Crystal record: NbMo (Pm-3m)

NbMo was built from NbIr (P4/mmm) by replacing Ir by Mo.

How was it computed?
The geometry is from PBE (Quantum ESPRESSO, 45 Ry cutoff) under symmetry constraints. Values from the machine-learned potential PET-OMat-S follow a separate relaxation.

Computing times, on virtual CPUs of a shared server
Method | k-points | One run
PBE (Quantum ESPRESSO) | 13×13×10 | 57 s on 1 CPU
r2SCAN (GPAW) | 13×13×10 | not given
PET-OMat-S | n/a | under 1 s on 1 CPU
One run is the wall time to compute the 2-atom cell from scratch, at fixed geometry with those k-points, plus any analysis of its bands, orbitals and charges, which differs between methods.

The cell's proportions changed by 35% as it relaxed. The plasma energy is the unscreened one, from the bands' slopes on the Fermi surface, which was sampled on a fine grid of its own, and not on the k-mesh. It is not the plasmon's energy, which is shifted by transitions between bands. Among metals that have been measured, Drude fits to optical data mostly come within 10% of such values for simple and noble metals. They are up to about 40% lower for transition metals and their compounds, and lower still for strongly correlated ones. The product ρλ of resistivity and mean free path follows from the Fermi surface alone, which was sampled on a fine grid of its own, and not on the k-mesh. It assumes one mean free path λ for all electrons, and gives neither ρ nor λ by itself. The smaller it is, the less resistivity a thin film's or wire's surfaces add. As a guide to real films it is rough: among metals that have been measured, fits to resistivity against thickness match it for some, and are larger for most, at times tenfold.

Where are the atoms?
The crystal is cubic (Pm-3m). Its primitive cell in fractional coordinates:
a, b, c = 3.225, 3.225, 3.225 Å; α, β, γ = 90°, 90°, 90°
Nb 0.5 0.5 0.5
Mo 0 0 0

What does the calculation predict?
Property | Method and value
Formation energy (eV/atom) | PBE gives −0.124, PET-OMat-S gives −0.094
Volume per atom (Å³) | PBE gives 16.77, PET-OMat-S gives 16.93
Drude plasma energy (mean over directions), in eV | PBE gives 8.23
Resistivity times mean free path, ρλ (mean over directions), in 10⁻¹⁶ Ω m² | PBE gives 6.44

It has no band gap in PBE, and the states at the Fermi level are mainly Mo d and Nb d.

What has been measured?
A sample of this composition has been made, with a cell that fits Im-3m (Goud, 2023).

What is known of its stability?
At 0 K, PBE finds no imaginary vibration at the zone centre.